Crystal record: Pd4Ag3Au (R-3m)

This crystal was modelled from PdAg (R-3m) by replacing 25% of the Ag by Au in an ordered pattern.

How was it computed?
r2SCAN: meta-GGA DFT (our DFT code), gave the structure
HISS: hybrid DFT (our DFT code), relaxed for itself
PBEsol: plane-wave DFT (our DFT code), relaxed for itself
RPA@r2SCAN: random-phase approximation (VASP), at the r2SCAN geometry

Computing times, on virtual CPUs of a shared AMD EPYC server
Method | k-points | One run
r2SCAN (our DFT code) | 10×10×10 | 1.7 min on 1 CPU
PBEsol (our DFT code) | 10×10×10 | 60 s on 1 CPU
r2SCAN+rVV10 (VASP) | 10×10×10 | not given
HISS (our DFT code) | 8×8×8 | 48 s on 12 CPUs
RPA@r2SCAN (VASP) | n/a | not given
One run is the wall time to compute the 8-atom cell from scratch, at fixed geometry with those k-points, plus any analysis of its bands, orbitals and charges, which differs between methods. The RPA's time for a cell covers about twenty starts of its program, on the primitive cell and several k-meshes, which count as one run.

The RPA's numerical error is about 5 meV per atom in a crystal with a clear gap and 15 in one without, or at times three times that, so it doesn't resolve smaller differences. HISS tends to make a metal's bands too wide and its moments too large, so a GGA is often nearer to measurement. HISS is a doubly range-separated hybrid on PBE, with exact exchange only at middle range. The density of states is a broadened average over interpolated bands, and can be 20% or more from the value at the Fermi level itself.

Where are the atoms?
Trigonal, R-3m (No. 166, hexagonal axes), with a = 5.657 Å, c = 13.862 Å
Pd 9d (0, 1/2, 1/2), 3b (0, 0, 1/2)
Au 3a (0, 0, 0)
Ag 9e (0, 1/2, 0)

What does the calculation predict?
Formation energy (eV/atom): r2SCAN gives −0.095, PBEsol gives −0.067, RPA@r2SCAN gives −0.103
Volume per atom (Å³): r2SCAN gives 16.01, HISS gives 16.19, PBEsol gives 15.53
Bulk modulus (GPa): PBEsol gives 167
Density of states within 0.4 eV of E_F (states/eV per atom): r2SCAN gives 0.51, HISS gives 0.31, PBEsol gives 0.58
Shear modulus (GPa): PBEsol gives 56
Debye temperature from elasticity (K): PBEsol gives 282

It has no band gap in r2SCAN, and the states at the Fermi level are mainly Pd d. It has none in HISS either. The force field EAM disagrees on the shear modulus, giving 40 GPa.

What is known of its stability?
At 0 K, r2SCAN finds no imaginary vibration at the zone centre. Its r2SCAN energy of mixing from PdAg and PdAu in the R-3m structure is −15 meV/atom. In RPA@r2SCAN (VASP), at the r2SCAN geometry, this crystal's energy of mixing from PdAg and PdAu in the R-3m structure is −5.8 meV/atom.